Relaxed structures: Sn3SSe2

Films of Sn3SSe2 with (10-10) faces were cut to different thicknesses. Each has the bulk's composition, and bare surfaces. Indices refer to the conventional cell of the ordered crystal (P-3m1). On the cubic axes of the simpler crystal in which S and Se aren't told apart, (10-10) is of the type {211}. The in-plane lattice was held at the bulk's, and all atoms relaxed.

The (10-10) surface of Sn3SSe2 (P-3m1), 3.6 Å film, relaxed in PBEsol (Quantum ESPRESSO):
6
Lattice="4.1563 0 0 0 10.167 0 0 0 15.3998" pbc="T T F"
Sn 0 0.884 6.128
Se 0 3.351 6.86
S 2.078 0 7.7
Sn 2.078 5.084 7.7
Se 0 6.816 8.54
Sn 0 9.283 9.272

The (10-10) surface of Sn3SSe2 (P-3m1), 7.2 Å film, relaxed in PBEsol (Quantum ESPRESSO):
12
Lattice="4.1563 0 0 0 10.167 0 0 0 18.9995" pbc="T T F"
Se 0 6.375 6.208
Sn 0 2.052 7.157
Sn 2.078 4.969 7.202
S 2.078 0.637 7.975
Sn 0 8.339 8.44
Se 0 3.472 9.515
Se 2.078 6.695 9.485
Sn 2.078 1.828 10.56
S 0 9.53 11.024
Sn 0 5.198 11.798
Sn 2.078 8.115 11.843
Se 2.078 3.792 12.791

The (10-10) surface of Sn3SSe2 (P-3m1), 10.8 Å film, relaxed in PBEsol (Quantum ESPRESSO):
18
Lattice="4.1563 0 0 0 10.167 0 0 0 22.5992" pbc="T T F"
Se 0 6.827 6.497
Sn 0 1.776 6.872
Sn 2.078 5.224 7.363
S 2.078 0.317 7.75
Sn 0 8.422 8.712
Se 0 3.36 9.052
Se 2.078 6.69 9.851
Sn 2.078 1.591 10.234
S 0 0 11.3
Sn 0 5.084 11.3
Sn 2.078 8.576 12.366
Se 2.078 3.477 12.748
Se 0 6.807 13.547
Sn 0 1.745 13.887
S 2.078 9.85 14.849
Sn 2.078 4.943 15.237
Sn 0 8.391 15.727
Se 0 3.34 16.102

The (10-10) surface of Sn3SSe2 (P-3m1), 14.4 Å film, relaxed in PBEsol (Quantum ESPRESSO):
24
Lattice="4.1563 0 0 0 10.167 0 0 0 26.1989" pbc="T T F"
Se 0 6.926 6.418
Sn 0 1.754 6.728
Sn 2.078 5.346 7.359
S 2.078 0.31 7.564
Sn 0 8.433 8.654
Se 0 3.34 8.961
Se 2.078 6.771 9.807
Sn 2.078 1.663 10.078
Sn 0 5.049 11.306
S 0 0.026 11.458
Se 2.078 3.413 12.47
Sn 2.078 8.648 12.491
Sn 0 1.519 13.708
Se 0 6.754 13.729
S 2.078 10.141 14.74
Sn 2.078 5.118 14.893
Sn 0 8.504 16.121
Se 0 3.397 16.392
Se 2.078 6.827 17.238
Sn 2.078 1.734 17.545
S 0 9.858 18.635
Sn 0 4.821 18.84
Sn 2.078 8.413 19.471
Se 2.078 3.241 19.781
